Relaxed structures: ScMnAu4

In ScMnAu4, a fraction x of the Mn atoms was replaced by Fe. Every composition used one cell of 12 atoms with 2 of these sites, and the atoms and the lattice relaxed.

ScMnAu4 (P4/mmm), spin-polarized, relaxed in r2SCAN:
{"group": "P4/mmm", "cell": {"a": 3.485, "c": 8.7}, "sites": [["Au", "2g", 0, 0, 0.341], ["Au", "2h", 0.5, 0.5, 0.1677], ["Mn", "1d", 0.5, 0.5, 0.5], ["Sc", "1a", 0, 0, 0]]}

ScMnAu4 (P4/mmm), spin-polarized, relaxed in PBEsol:
{"group": "P4/mmm", "cell": {"a": 3.447, "c": 8.57}, "sites": [["Au", "2g", 0, 0, 0.341], ["Au", "2h", 0.5, 0.5, 0.1697], ["Mn", "1d", 0.5, 0.5, 0.5], ["Sc", "1a", 0, 0, 0]]}

ScMnAu4 (P4/mmm), spin-polarized, relaxed in HSEsol:
{"group": "P4/mmm", "cell": {"a": 3.447, "c": 8.69}, "sites": [["Au", "2g", 0, 0, 0.3401], ["Au", "2h", 0.5, 0.5, 0.1669], ["Mn", "1d", 0.5, 0.5, 0.5], ["Sc", "1a", 0, 0, 0]]}

ScMnAu4 (P4/mmm), spin-polarized, relaxed in HSE06:
{"group": "P4/mmm", "cell": {"a": 3.486, "c": 8.788}, "sites": [["Au", "2g", 0, 0, 0.3401], ["Au", "2h", 0.5, 0.5, 0.1663], ["Mn", "1d", 0.5, 0.5, 0.5], ["Sc", "1a", 0, 0, 0]]}

Sc2MnFeAu8 (I4/mmm), spin-polarized, relaxed in PBEsol:
{"group": "I4/mmm", "cell": {"a": 4.856, "c": 17.148}, "sites": [["Au", "4e", 0, 0, 0.1656], ["Au", "4e", 0, 0, 0.3366], ["Au", "8g", 0, 0.5, 0.0791], ["Fe", "2b", 0, 0, 0.5], ["Mn", "2a", 0, 0, 0], ["Sc", "4d", 0, 0.5, 0.25]]}

Sc2MnFeAu8 (I4/mmm), spin-polarized, relaxed in HSEsol:
{"group": "I4/mmm", "cell": {"a": 4.865, "c": 17.32}, "sites": [["Au", "4e", 0, 0, 0.167], ["Au", "4e", 0, 0, 0.3356], ["Au", "8g", 0, 0.5, 0.0799], ["Fe", "2b", 0, 0, 0.5], ["Mn", "2a", 0, 0, 0], ["Sc", "4d", 0, 0.5, 0.25]]}

Sc2MnFeAu8 (I4/mmm), spin-polarized, relaxed in HSE06:
{"group": "I4/mmm", "cell": {"a": 4.923, "c": 17.505}, "sites": [["Au", "4e", 0, 0, 0.1673], ["Au", "4e", 0, 0, 0.3353], ["Au", "8g", 0, 0.5, 0.0801], ["Fe", "2b", 0, 0, 0.5], ["Mn", "2a", 0, 0, 0], ["Sc", "4d", 0, 0.5, 0.25]]}

ScFeAu4 (P4/mmm), spin-polarized, relaxed in r2SCAN:
{"group": "P4/mmm", "cell": {"a": 3.448, "c": 8.695}, "sites": [["Au", "2g", 0, 0, 0.3439], ["Au", "2h", 0.5, 0.5, 0.1701], ["Fe", "1d", 0.5, 0.5, 0.5], ["Sc", "1a", 0, 0, 0]]}

ScFeAu4 (P4/mmm), spin-polarized, relaxed in PBEsol:
{"group": "P4/mmm", "cell": {"a": 3.42, "c": 8.552}, "sites": [["Au", "2g", 0, 0, 0.3425], ["Au", "2h", 0.5, 0.5, 0.172], ["Fe", "1d", 0.5, 0.5, 0.5], ["Sc", "1a", 0, 0, 0]]}

ScFeAu4 (P4/mmm), spin-polarized, relaxed in HSE06:
{"group": "P4/mmm", "cell": {"a": 3.442, "c": 8.779}, "sites": [["Au", "2g", 0, 0, 0.3439], ["Au", "2h", 0.5, 0.5, 0.1689], ["Fe", "1d", 0.5, 0.5, 0.5], ["Sc", "1a", 0, 0, 0]]}
